V4Ni2P3 (Amm2)

The starting structure is a calculated one, made by putting other elements into a structure from the Materials Project or the Crystallography Open Database and relaxing it with the learned potential PET-OMat.

Method
The geometry is from PBEsol (our DFT code, 420 eV cutoff) under symmetry constraints. Single-point runs followed with the hybrid HSE06 (our DFT code). Values from the machine-learned potential MACE-MPA-0 follow a separate relaxation.

Computing times, on virtual CPUs of a shared AMD EPYC server
Method | k-points | One run
PBEsol (our DFT code) | 10×7×7 | 88 s on 1 CPU
r2SCAN (our DFT code) | 10×7×7 | 75 s on 1 CPU
MS0 (VASP) | 10×7×7 | not given
HSE06 (our DFT code) | 10×7×7 | 83 s on 8 CPUs
HISS (our DFT code) | 10×7×7 | 97 s on 8 CPUs
MACE-MPA-0 | n/a | under 1 s on 1 CPU
PBEsol+DMFT (w2dynamics) | 10×6×6 | not given
One run is the wall time to compute the 9-atom cell from scratch, at fixed geometry with those k-points, plus any analysis of its bands, orbitals and charges, which differs between methods. DMFT's k-points and times are for primitive cells, which can have fewer atoms, and one run covers its bands and all the iterations of its loop.

The properties listed below are for a state with no moment on Ni. The formation energy's elemental references include orthorhombic P. HSE06 tends to make a metal's bands too wide and its moments too large, so a GGA is often nearer to measurement. The density of states is a broadened average over interpolated bands, and can be 20% or more from the value at the Fermi level itself.

Structure
The crystal is orthorhombic (Amm2). Its primitive cell in extended XYZ format, in Å:
9
Lattice="3.3418 0 0 0 5.2353 2.9946 0 -5.2353 2.9946" pbc="T T T"
P 0 0 3.63
P 1.671 -3.465 3.447
P 1.671 3.465 3.447
V 0 0 0.011
V 1.671 0 2.009
V 0 2.084 2.268
V 0 -2.084 2.268
Ni 1.671 1.366 4.244
Ni 1.671 -1.366 4.244

Stability
At 0 K, PBEsol finds no imaginary vibration at the zone centre.

Properties
Property | PBEsol | HSE06 | MACE-MPA-0
Formation energy (eV/atom) | −0.860 | n/a | −0.762
Volume per atom (Å³) | 11.64 | n/a | 11.92
Bulk modulus (GPa) | 233 | n/a | 191
Density of states at E_F (states/eV per atom) | 0.79 | 0.45 | n/a
Shear modulus (GPa) | 109 | n/a | 95
Debye temperature from elasticity (K) | 597 | n/a | 559

It has no band gap in PBEsol, and the states at the Fermi level are mainly V d. It has none in HSE06 or HISS either. Dynamical mean-field theory (PBEsol+DMFT in w2dynamics; U = 8.5 eV and J = 0.93 eV on Ni d; U = 4.9 eV and J = 0.64 eV on V d; a static U of 2 eV on P p) describes the paramagnet at 600 K. Such results depend on U and J, and some true Mott insulators stay metals. The paramagnet is a Fermi liquid. It has a mass enhancement of 1.3 and no large unscreened d moment.